Relaxed structures: Pb3Cd2S5

In Pb3Cd2S5, one Pb atom in 9 (site 1 of 2) was replaced by Ga, In or Sb. All runs used one cell of 30 atoms, in which the atoms and the lattice relaxed.

Pb3Cd2S5 (C2/m), relaxed in PBEsol (VASP):
{"group": "C2/m", "cell": {"a": 6.997, "b": 4.031, "c": 16.596, "beta": 98.13}, "sites": [["Cd", "4i", 0.1017, 0.5, 0.8036], ["Pb", "2a", 0, 0, 0], ["Pb", "4i", 0.2019, 0, 0.6071], ["S", "2d", 0, 0.5, 0.5], ["S", "4i", 0.0933, 0, 0.2841], ["S", "4i", 0.2033, 0.5, 0.1089]]}

Ga substituting for Pb (site 1 of 2) in Pb3Cd2S5 (C2/m), 1 in 9, relaxed in PBEsol (VASP):
{"group": "C2/m", "cell": {"a": 6.977, "b": 12.015, "c": 16.392, "beta": 98.14}, "sites": [["Cd", "4i", 0.1099, 0.5, 0.8073], ["Cd", "8j", 0.1009, 0.1641, 0.8075], ["Ga", "2a", 0, 0, 0], ["Pb", "4g", 0, 0.3331, 0], ["Pb", "4i", 0.2055, 0, 0.6089], ["Pb", "8j", 0.2012, 0.3332, 0.6088], ["S", "2d", 0, 0.5, 0.5], ["S", "4h", 0, 0.1633, 0.5], ["S", "4i", 0.0958, 0, 0.2873], ["S", "4i", 0.2393, 0.5, 0.0966], ["S", "8j", 0.0876, 0.3327, 0.2737], ["S", "8j", 0.1813, 0.1486, 0.0956]]}

Ga substituting for Pb (site 1 of 2) in Pb3Cd2S5 (C2/m), 1 in 9, relaxed in r2SCAN (VASP):
{"group": "C2/m", "cell": {"a": 7.031, "b": 12.133, "c": 16.657, "beta": 98.07}, "sites": [["Cd", "4i", 0.1017, 0.5, 0.8086], ["Cd", "8j", 0.103, 0.1664, 0.8084], ["Ga", "2a", 0, 0, 0], ["Pb", "4g", 0, 0.3325, 0], ["Pb", "4i", 0.2018, 0, 0.6085], ["Pb", "8j", 0.2029, 0.3337, 0.6088], ["S", "2d", 0, 0.5, 0.5], ["S", "4h", 0, 0.164, 0.5], ["S", "4i", 0.0964, 0, 0.2862], ["S", "4i", 0.2226, 0.5, 0.1015], ["S", "8j", 0.0905, 0.3322, 0.2777], ["S", "8j", 0.1888, 0.1542, 0.0996]]}

In substituting for Pb (site 1 of 2) in Pb3Cd2S5 (C2/m), 1 in 9, relaxed in PBEsol (VASP):
{"group": "C2/m", "cell": {"a": 6.987, "b": 12.036, "c": 16.505, "beta": 98.12}, "sites": [["Cd", "4i", 0.1058, 0.5, 0.8048], ["Cd", "8j", 0.101, 0.1653, 0.8048], ["In", "2a", 0, 0, 0], ["Pb", "4g", 0, 0.3332, 0], ["Pb", "4i", 0.2043, 0, 0.6078], ["Pb", "8j", 0.2012, 0.3334, 0.6079], ["S", "2d", 0, 0.5, 0.5], ["S", "4h", 0, 0.1644, 0.5], ["S", "4i", 0.0954, 0, 0.2866], ["S", "4i", 0.2269, 0.5, 0.1019], ["S", "8j", 0.0893, 0.3328, 0.2775], ["S", "8j", 0.1902, 0.1558, 0.1008]]}

In substituting for Pb (site 1 of 2) in Pb3Cd2S5 (C2/m), 1 in 9, relaxed in r2SCAN (VASP):
{"group": "C2/m", "cell": {"a": 7.045, "b": 12.163, "c": 16.747, "beta": 98.08}, "sites": [["Cd", "4i", 0.1037, 0.5, 0.8054], ["Cd", "8j", 0.1009, 0.1656, 0.8055], ["In", "2a", 0, 0, 0], ["Pb", "4g", 0, 0.3331, 0], ["Pb", "4i", 0.2032, 0, 0.6076], ["Pb", "8j", 0.2016, 0.3341, 0.6081], ["S", "2d", 0, 0.5, 0.5], ["S", "4h", 0, 0.1645, 0.5], ["S", "4i", 0.0961, 0, 0.2866], ["S", "4i", 0.2238, 0.5, 0.1023], ["S", "8j", 0.0908, 0.3327, 0.2784], ["S", "8j", 0.1913, 0.1565, 0.1011]]}

Sb substituting for Pb (site 1 of 2) in Pb3Cd2S5 (C2/m), 1 in 9, relaxed in PBEsol (VASP):
{"group": "C2/m", "cell": {"a": 6.97, "b": 12.063, "c": 16.672, "beta": 98.5}, "sites": [["Cd", "4i", 0.1063, 0.5, 0.8022], ["Cd", "8j", 0.1032, 0.1663, 0.804], ["Pb", "4g", 0, 0.3331, 0], ["Pb", "4i", 0.2025, 0, 0.6076], ["Pb", "8j", 0.2021, 0.3333, 0.6076], ["S", "2d", 0, 0.5, 0.5], ["S", "4h", 0, 0.1649, 0.5], ["S", "4i", 0.0922, 0, 0.2852], ["S", "4i", 0.2231, 0.5, 0.1022], ["S", "8j", 0.0888, 0.3328, 0.2785], ["S", "8j", 0.1964, 0.1577, 0.1027], ["Sb", "2a", 0, 0, 0]]}

Sb substituting for Pb (site 1 of 2) in Pb3Cd2S5 (C2/m), 1 in 9, relaxed in r2SCAN (VASP):
{"group": "C2/m", "cell": {"a": 7.047, "b": 12.196, "c": 16.862, "beta": 98.52}, "sites": [["Cd", "4i", 0.1078, 0.5, 0.8025], ["Cd", "8j", 0.1032, 0.1665, 0.8044], ["Pb", "4g", 0, 0.3334, 0], ["Pb", "4i", 0.2019, 0, 0.6076], ["Pb", "8j", 0.2024, 0.3336, 0.6077], ["S", "2d", 0, 0.5, 0.5], ["S", "4h", 0, 0.165, 0.5], ["S", "4i", 0.0919, 0, 0.2856], ["S", "4i", 0.224, 0.5, 0.1015], ["S", "8j", 0.089, 0.3332, 0.2789], ["S", "8j", 0.196, 0.1579, 0.1022], ["Sb", "2a", 0, 0, 0]]}
